Relaxed structures: Zr2Si

In Zr2Si, a fraction x of the Zr atoms was replaced by Ti. Every composition used one cell of 12 atoms with 8 of these sites, and the atoms and the lattice relaxed.

Zr7TiSi4 (Amm2), relaxed in PBEsol (VASP):
{"group": "Amm2", "cell": {"a": 5.223, "b": 9.156, "c": 9.252}, "sites": [["Si", "8f", 0.2457, 0.2462, 0.7487], ["Ti", "2a", 0, 0, 0.6593], ["Zr", "2a", 0, 0, 0.3465], ["Zr", "2b", 0.5, 0, 0.1576], ["Zr", "2b", 0.5, 0, 0.8421], ["Zr", "4d", 0, 0.1574, 0.9999], ["Zr", "4e", 0.5, 0.1565, 0.5]]}

Zr3Ti5Si4 (Pm), relaxed in PBEsol (VASP):
{"group": "Pm", "cell": {"a": 6.272, "b": 5.051, "c": 6.284, "beta": 90.82}, "sites": [["Si", "2c", 0.5101, 0.247, 0.5066], ["Si", "2c", 0.9997, 0.2468, 0.9975], ["Ti", "1a", 0.3463, 0, 0.1548], ["Ti", "1a", 0.6545, 0, 0.8469], ["Ti", "1a", 0.8402, 0, 0.3393], ["Ti", "1b", 0.3411, 0.5, 0.8409], ["Ti", "1b", 0.8424, 0.5, 0.6598], ["Zr", "1a", 0.1528, 0, 0.6524], ["Zr", "1b", 0.1532, 0.5, 0.3481], ["Zr", "1b", 0.65, 0.5, 0.1498]]}

ZrTi3Si2 (Fmm2), relaxed in PBEsol (VASP):
{"group": "Fmm2", "cell": {"a": 5.008, "b": 8.906, "c": 8.654}, "sites": [["Si", "8b", 0.25, 0.25, 0.2461], ["Ti", "4a", 0, 0, 0.6599], ["Ti", "8c", 0, 0.1541, 0.9989], ["Zr", "4a", 0, 0, 0.3501]]}
